Tetragonal ReMoO6 from first principles

ReMoO6 was derived from WMoO6 (P4/mmm; itself made from WO3 by substitution) by replacing W by Cr, then replacing Cr by Re.

The geometry is from PBEsol (VASP, 520 eV cutoff) under symmetry constraints. Values from the machine-learned potential PET-OMat-S follow a separate relaxation.

Computing times, on virtual CPUs of a shared server
Method | k-points | One run
PBEsol (VASP) | 10×10×5 | 2.5 min on 1 CPU
LAK (VASP) | 10×10×5 | 3.3 min on 2 CPUs
PET-OMat-S | n/a | under 1 s on 1 CPU
One run is the wall time to compute the 8-atom cell from scratch, at fixed geometry with those k-points, plus any analysis of its bands, orbitals and charges, which differs between methods.

A machine-learned potential finds that this structure, once disturbed, distorts and gains at least 9 meV per atom. The density of states is a broadened average over interpolated bands, and can be 20% or more from the value at the Fermi level itself.

The crystal is tetragonal, P4/mmm (No. 123), with a = 3.776 Å, c = 7.562 Å. Its sites are O 2f (0, 1/2, 0), 2g (0, 0, 0.247), 2e (0, 1/2, 1/2); Mo 1b (0, 0, 1/2); Re 1a (0, 0, 0).

Formation energy (eV/atom): PBEsol gives −1.822
Volume per atom (Å³): PBEsol gives 13.48, PET-OMat-S gives 13.77
Bulk modulus (GPa): PET-OMat-S gives 213
Density of states at E_F (states/eV per atom): PBEsol gives 0.16
Shear modulus (GPa): PET-OMat-S gives 133
Highest phonon at Γ (cm⁻¹): PET-OMat-S gives 724

It has no band gap in PBEsol, and the states at the Fermi level are mainly Re d, O p and Mo d.

At 0 K, local-orbital LDA in the program SIESTA finds no imaginary vibration at the zone centre, though PET-OMat-S finds it unstable, with imaginary vibration at the zone centre (down to 79i cm⁻¹).